Relaxed structures: Ag7Cu

In Ag7Cu, every Ag atom was replaced by Au or Hg. Each began in the structure of Ag7Cu, and the atoms and the lattice relaxed within its symmetry.

Ag7Cu (Fmmm), relaxed in LDA (VASP):
{"group": "Fmmm", "cell": {"a": 5.598, "b": 7.943, "c": 11.137}, "sites": [["Ag", "4b", 0, 0, 0.5], ["Ag", "8i", 0, 0, 0.245], ["Ag", "16j", 0.25, 0.25, 0.1227], ["Cu", "4a", 0, 0, 0]]}

Ag7Cu (Fmmm), relaxed in r2SCAN+D3(BJ)-ATM (our DFT code):
{"group": "Fmmm", "cell": {"a": 5.723, "b": 8.075, "c": 11.351}, "sites": [["Ag", "4b", 0, 0, 0.5], ["Ag", "8i", 0, 0, 0.2444], ["Ag", "16j", 0.25, 0.25, 0.1225], ["Cu", "4a", 0, 0, 0]]}

Ag7Cu (Fmmm), relaxed in WC (SIESTA):
{"group": "Fmmm", "cell": {"a": 5.712, "b": 8.063, "c": 11.348}, "sites": [["Ag", "4b", 0, 0, 0.5], ["Ag", "8i", 0, 0, 0.2448], ["Ag", "16j", 0.25, 0.25, 0.1226], ["Cu", "4a", 0, 0, 0]]}

Hg7Cu (Fmmm), unstable to distortion according to a learned potential, relaxed in LDA (VASP):
{"group": "Fmmm", "cell": {"a": 5.649, "b": 7.648, "c": 15.362}, "sites": [["Cu", "4a", 0, 0, 0], ["Hg", "4b", 0, 0, 0.5], ["Hg", "8i", 0, 0, 0.2434], ["Hg", "16j", 0.25, 0.25, 0.1146]]}

Hg7Cu (Fmmm), unstable to distortion according to a learned potential, relaxed in r2SCAN+D3(BJ)-ATM (our DFT code):
{"group": "Fmmm", "cell": {"a": 5.686, "b": 7.959, "c": 15.839}, "sites": [["Cu", "4a", 0, 0, 0], ["Hg", "4b", 0, 0, 0.5], ["Hg", "8i", 0, 0, 0.2447], ["Hg", "16j", 0.25, 0.25, 0.1132]]}

Hg7Cu (Fmmm), unstable to distortion according to a learned potential, relaxed in WC (SIESTA) (doubtful: it relaxed to a cell whose proportions differ from the given one's by over 8%):
{"group": "Fmmm", "cell": {"a": 5.76, "b": 7.353, "c": 14.964}, "sites": [["Cu", "4a", 0, 0, 0], ["Hg", "4b", 0, 0, 0.5], ["Hg", "8i", 0, 0, 0.2467], ["Hg", "16j", 0.25, 0.25, 0.1178]]}

Hg7Cu (Fmmm), held on the lattice of Ag7Cu, relaxed in r2SCAN (our DFT code):
{"group": "Fmmm", "cell": {"a": 5.751, "b": 8.107, "c": 11.4}, "sites": [["Cu", "4a", 0, 0, 0], ["Hg", "4b", 0, 0, 0.5], ["Hg", "8i", 0, 0, 0.2372], ["Hg", "16j", 0.25, 0.25, 0.1209]]}

Hg7Cu (Fmmm), held on the lattice of Ag7Cu, relaxed in PBEsol (our DFT code):
{"group": "Fmmm", "cell": {"a": 5.669, "b": 8.036, "c": 11.274}, "sites": [["Cu", "4a", 0, 0, 0], ["Hg", "4b", 0, 0, 0.5], ["Hg", "8i", 0, 0, 0.2381], ["Hg", "16j", 0.25, 0.25, 0.1211]]}

Hg7Cu (Fmmm), held on the lattice of Ag7Cu, relaxed in HSE06 (our DFT code):
{"group": "Fmmm", "cell": {"a": 5.779, "b": 8.219, "c": 11.504}, "sites": [["Cu", "4a", 0, 0, 0], ["Hg", "4b", 0, 0, 0.5], ["Hg", "8i", 0, 0, 0.2373], ["Hg", "16j", 0.25, 0.25, 0.121]]}
